Relaxed structures: MgScCu2

In MgScCu2, every Sc atom was replaced by Ti or Y. Each began in the structure of MgScCu2, and the atoms and the lattice relaxed within its symmetry.

MgScCu2 (Fm-3m), relaxed in LDA (ABINIT):
{"group": "Fm-3m", "cell": {"a": 6.215}, "sites": [["Cu", "8c", 0.25, 0.25, 0.25], ["Mg", "4b", 0, 0, 0.5], ["Sc", "4a", 0, 0, 0]]}

MgScCu2 (Fm-3m), relaxed in revTPSS (VASP):
{"group": "Fm-3m", "cell": {"a": 6.331}, "sites": [["Cu", "8c", 0.25, 0.25, 0.25], ["Mg", "4b", 0, 0, 0.5], ["Sc", "4a", 0, 0, 0]]}

MgScCu2 (Fm-3m), relaxed in TM (VASP):
{"group": "Fm-3m", "cell": {"a": 6.307}, "sites": [["Cu", "8c", 0.25, 0.25, 0.25], ["Mg", "4b", 0, 0, 0.5], ["Sc", "4a", 0, 0, 0]]}

MgTiCu2 (Fm-3m), relaxed in PBEsol (VASP):
{"group": "Fm-3m", "cell": {"a": 6.101}, "sites": [["Cu", "8c", 0.25, 0.25, 0.25], ["Mg", "4b", 0, 0, 0.5], ["Ti", "4a", 0, 0, 0]]}

MgTiCu2 (Fm-3m), relaxed in LDA (ABINIT):
{"group": "Fm-3m", "cell": {"a": 6.016}, "sites": [["Cu", "8c", 0.25, 0.25, 0.25], ["Mg", "4b", 0, 0, 0.5], ["Ti", "4a", 0, 0, 0]]}

MgTiCu2 (Fm-3m), relaxed in revTPSS (VASP):
{"group": "Fm-3m", "cell": {"a": 6.11}, "sites": [["Cu", "8c", 0.25, 0.25, 0.25], ["Mg", "4b", 0, 0, 0.5], ["Ti", "4a", 0, 0, 0]]}

MgTiCu2 (Fm-3m), relaxed in TM (VASP):
{"group": "Fm-3m", "cell": {"a": 6.099}, "sites": [["Cu", "8c", 0.25, 0.25, 0.25], ["Mg", "4b", 0, 0, 0.5], ["Ti", "4a", 0, 0, 0]]}

MgTiCu2 (Fm-3m), relaxed in HSE06 (VASP):
{"group": "Fm-3m", "cell": {"a": 6.16}, "sites": [["Cu", "8c", 0.25, 0.25, 0.25], ["Mg", "4b", 0, 0, 0.5], ["Ti", "4a", 0, 0, 0]]}

MgYCu2 (Fm-3m), relaxed in revTPSS (VASP):
{"group": "Fm-3m", "cell": {"a": 6.584}, "sites": [["Cu", "8c", 0.25, 0.25, 0.25], ["Mg", "4b", 0, 0, 0.5], ["Y", "4a", 0, 0, 0]]}

MgYCu2 (Fm-3m), held on the lattice of MgScCu2, relaxed in r2SCAN (VASP):
{"group": "Fm-3m", "cell": {"a": 6.352}, "sites": [["Cu", "8c", 0.25, 0.25, 0.25], ["Mg", "4b", 0, 0, 0.5], ["Y", "4a", 0, 0, 0]]}

MgYCu2 (Fm-3m), held on the lattice of MgScCu2, relaxed in PBEsol (VASP):
{"group": "Fm-3m", "cell": {"a": 6.313}, "sites": [["Cu", "8c", 0.25, 0.25, 0.25], ["Mg", "4b", 0, 0, 0.5], ["Y", "4a", 0, 0, 0]]}

MgYCu2 (Fm-3m), held on the lattice of MgScCu2, relaxed in LDA (ABINIT):
{"group": "Fm-3m", "cell": {"a": 6.216}, "sites": [["Cu", "8c", 0.25, 0.25, 0.25], ["Mg", "4b", 0, 0, 0.5], ["Y", "4a", 0, 0, 0]]}

MgYCu2 (Fm-3m), held on the lattice of MgScCu2, relaxed in revTPSS (VASP):
{"group": "Fm-3m", "cell": {"a": 6.331}, "sites": [["Cu", "8c", 0.25, 0.25, 0.25], ["Mg", "4b", 0, 0, 0.5], ["Y", "4a", 0, 0, 0]]}

MgYCu2 (Fm-3m), held on the lattice of MgScCu2, relaxed in TM (VASP):
{"group": "Fm-3m", "cell": {"a": 6.309}, "sites": [["Cu", "8c", 0.25, 0.25, 0.25], ["Mg", "4b", 0, 0, 0.5], ["Y", "4a", 0, 0, 0]]}

MgYCu2 (Fm-3m), held on the lattice of MgScCu2, relaxed in HSE06 (VASP):
{"group": "Fm-3m", "cell": {"a": 6.407}, "sites": [["Cu", "8c", 0.25, 0.25, 0.25], ["Mg", "4b", 0, 0, 0.5], ["Y", "4a", 0, 0, 0]]}
